Computed properties of Ga2Al4N5P (P3m1)

The starting structure is that of AlN (P6_3mc), with 1/6 of the N replaced by P and 1/3 of the Al replaced by Ga in one ordered arrangement.

r2SCAN: meta-GGA DFT (VASP), gave the structure
PBEsol: plane-wave DFT (VASP), relaxed for itself
PET-OMat-S: machine-learned potential, relaxed for itself
MS1: meta-GGA DFT (VASP), relaxed for itself

Computing times, on virtual CPUs of a shared Intel Xeon server
Method | k-points | One run
r2SCAN (VASP) | 12×12×2 | 4.5 min on 1 CPU
PBEsol (VASP) | 12×12×2 | 2.1 min on 1 CPU
r2SCAN+SOC (VASP) | 12×12×2 | 14 min on 8 CPUs
MS1 (VASP) | 12×12×2 | 3.9 min on 1 CPU
HSE06 (VASP) | 12×12×2 | 14 min on 16 CPUs
HSE12 (VASP) | 7×7×1 | 3.6 min on 16 CPUs
PET-OMat-S | n/a | under 1 s on 1 CPU
One run is the wall time to compute the 12-atom cell from scratch, at fixed geometry with those k-points, plus any analysis of its bands, orbitals and charges, which differs between methods. HSE06 (VASP) takes its exact exchange from every second k-point along each axis.

The formation energy's elemental references include orthorhombic P. Optical values are for the mean permittivity over polarisations, from direct transitions, broadened by 0.1 eV or more, and lack excitons, local fields and phonons. They have a k-mesh of their own (16×16×4), which can leave them a few per cent off. Free electrons have Gaussian fillings of 0.2 eV here, and an assumed damping of 0.1 eV. In tests on transparent crystals, the index at 589 nm was typically 11% too high in PBEsol and 6% too high in r2SCAN. In tests on known metals, the reflectance of orange or red light was typically 5 points off, but up to 30 in coloured ones such as copper and gold. In tests on known crystals, the index and extinction at 193 nm were typically 0.1 off, and at times 0.6. MS1 is a meta-GGA “made simple”, with one fitted parameter.

The crystal is trigonal (P3m1). Its primitive cell in POSCAR format:
Ga2Al4N5P
1.0
3.2329 0 0
-1.6164 2.7997 0
0 0 15.9672
N Al P Ga
5 4 1 2
Direct
0.6667 0.3333 0.1011
0 0 0.6418
0.6667 0.3333 0.4791
0 0 0.9477
0.6667 0.3333 0.7945
0.6667 0.3333 0.361
0.6667 0.3333 0.6761
0 0 0.8293
0.6667 0.3333 0.9824
0 0 0.2877
0 0 0.1408
0 0 0.5186

At 0 K, PET-OMat-S finds no imaginary vibration in a supercell of 48 atoms.

Property | Method and value
Formation energy (eV/atom) | r2SCAN gives −1.043, PBEsol gives −0.930, PET-OMat-S gives −0.890, MS1 gives −0.888
Volume per atom (Å³) | r2SCAN gives 12.04, PBEsol gives 12.04, PET-OMat-S gives 12.27, MS1 gives 12.11
Reflectance at 589 nm (%) | r2SCAN gives 15.6, PBEsol gives 14.6, MS1 gives 15.5
Refractive index at 589 nm | r2SCAN gives 2.30, PBEsol gives 2.23, MS1 gives 2.30
Extinction coefficient at 193 nm | r2SCAN gives 1.35, PBEsol gives 1.52, MS1 gives 1.42
Bulk modulus (GPa) | PET-OMat-S gives 151

It has no band gap in r2SCAN. It has none in HSE06 either.